Relaxed structures: AlP

One point defect at a time was put into AlP: Al vacancy; P vacancy; Al-on-P antisite. The perfect cell has 54 atoms. Its lattice was held, and the atoms relaxed.

A neutral Al vacancy in AlP (F-43m), 54-atom cell, spin-polarized, relaxed in PBE (Quantum ESPRESSO):
{"group": "F-43m", "cell": {"a": 16.519}, "sites": [["Al", "16e", 0.1666, 0.1666, 0.6666], ["Al", "16e", 0.1667, 0.1667, 0.3333], ["Al", "24f", 0, 0, 0.3331], ["Al", "48h", 0.0003, 0.1656, 0.1656], ["P", "4c", 0.25, 0.25, 0.25], ["P", "16e", 0.0833, 0.0833, 0.5833], ["P", "16e", 0.0833, 0.0833, 0.9167], ["P", "24g", 0.0834, 0.25, 0.75], ["P", "48h", 0.0834, 0.0834, 0.2501]]}

A neutral P vacancy in AlP (F-43m), 54-atom cell, spin-polarized, relaxed in PBE (Quantum ESPRESSO):
{"group": "F-43m", "cell": {"a": 16.519}, "sites": [["Al", "4d", 0.25, 0.25, 0.75], ["Al", "16e", 0.078, 0.078, 0.078], ["Al", "16e", 0.0832, 0.0832, 0.4168], ["Al", "24g", 0.0835, 0.25, 0.25], ["Al", "48h", 0.0834, 0.0834, 0.7503], ["P", "16e", 0.1666, 0.1666, 0.3334], ["P", "16e", 0.1667, 0.1667, 0.6667], ["P", "24f", 0, 0, 0.3332], ["P", "48h", 0.0002, 0.1651, 0.1651]]}

A neutral Al-on-P antisite in AlP (F-43m), 54-atom cell, spin-polarized, relaxed in PBE (Quantum ESPRESSO):
{"group": "F-43m", "cell": {"a": 16.519}, "sites": [["Al", "4a", 0, 0, 0], ["Al", "4d", 0.25, 0.25, 0.75], ["Al", "16e", 0.0834, 0.0834, 0.4166], ["Al", "16e", 0.0886, 0.0886, 0.0886], ["Al", "24g", 0.0834, 0.25, 0.25], ["Al", "48h", 0.0832, 0.0832, 0.7497], ["P", "16e", 0.1667, 0.1667, 0.6667], ["P", "16e", 0.1667, 0.1667, 0.3333], ["P", "24f", 0, 0, 0.3335], ["P", "48h", 0.0006, 0.1679, 0.8321]]}
